Relaxed structures: H2NiO2

Hydrostatic pressure was applied to H2NiO2. The atoms and the lattice relaxed at each pressure.

H2NiO2 (P-3m1), spin-polarized, relaxed in LDA+U (GPAW):
{"group": "P-3m1", "cell": {"a": 3.069, "c": 4.321}, "sites": [["H", "2d", "1/3", "2/3", 0.5406], ["Ni", "1a", 0, 0, 0], ["O", "2d", "1/3", "2/3", 0.7679]]}

H2NiO2 (P-3m1), at 0.5 GPa, spin-polarized, relaxed in r2SCAN+rVV10 (VASP):
{"group": "P-3m1", "cell": {"a": 3.11, "c": 4.408}, "sites": [["H", "2d", "1/3", "2/3", 0.5517], ["Ni", "1a", 0, 0, 0], ["O", "2d", "1/3", "2/3", 0.7714]]}

H2NiO2 (P-3m1), at 0.5 GPa, spin-polarized, relaxed in rev-vdW-DF2 (VASP):
{"group": "P-3m1", "cell": {"a": 3.139, "c": 4.418}, "sites": [["H", "2d", "1/3", "2/3", 0.5524], ["Ni", "1a", 0, 0, 0], ["O", "2d", "1/3", "2/3", 0.7743]]}

H2NiO2 (P-3m1), at 0.5 GPa, spin-polarized, relaxed in LDA+U (GPAW):
{"group": "P-3m1", "cell": {"a": 3.065, "c": 4.306}, "sites": [["H", "2d", "1/3", "2/3", 0.539], ["Ni", "1a", 0, 0, 0], ["O", "2d", "1/3", "2/3", 0.7671]]}

H2NiO2 (P-3m1), at 1 GPa, spin-polarized, relaxed in r2SCAN+rVV10 (VASP):
{"group": "P-3m1", "cell": {"a": 3.106, "c": 4.389}, "sites": [["H", "2d", "1/3", "2/3", 0.5499], ["Ni", "1a", 0, 0, 0], ["O", "2d", "1/3", "2/3", 0.7705]]}

H2NiO2 (P-3m1), at 1 GPa, spin-polarized, relaxed in rev-vdW-DF2 (VASP):
{"group": "P-3m1", "cell": {"a": 3.135, "c": 4.394}, "sites": [["H", "2d", "1/3", "2/3", 0.5501], ["Ni", "1a", 0, 0, 0], ["O", "2d", "1/3", "2/3", 0.7731]]}

H2NiO2 (P-3m1), at 1 GPa, spin-polarized, relaxed in LDA+U (GPAW):
{"group": "P-3m1", "cell": {"a": 3.062, "c": 4.292}, "sites": [["H", "2d", "1/3", "2/3", 0.5375], ["Ni", "1a", 0, 0, 0], ["O", "2d", "1/3", "2/3", 0.7663]]}

H2NiO2 (P-3m1), at 2 GPa, spin-polarized, relaxed in r2SCAN+rVV10 (VASP):
{"group": "P-3m1", "cell": {"a": 3.099, "c": 4.353}, "sites": [["H", "2d", "1/3", "2/3", 0.5463], ["Ni", "1a", 0, 0, 0], ["O", "2d", "1/3", "2/3", 0.7687]]}

H2NiO2 (P-3m1), at 2 GPa, spin-polarized, relaxed in rev-vdW-DF2 (VASP):
{"group": "P-3m1", "cell": {"a": 3.127, "c": 4.354}, "sites": [["H", "2d", "1/3", "2/3", 0.5461], ["Ni", "1a", 0, 0, 0], ["O", "2d", "1/3", "2/3", 0.7711]]}

H2NiO2 (P-3m1), at 2 GPa, spin-polarized, relaxed in LDA+U (GPAW):
{"group": "P-3m1", "cell": {"a": 3.055, "c": 4.266}, "sites": [["H", "2d", "1/3", "2/3", 0.5347], ["Ni", "1a", 0, 0, 0], ["O", "2d", "1/3", "2/3", 0.7649]]}
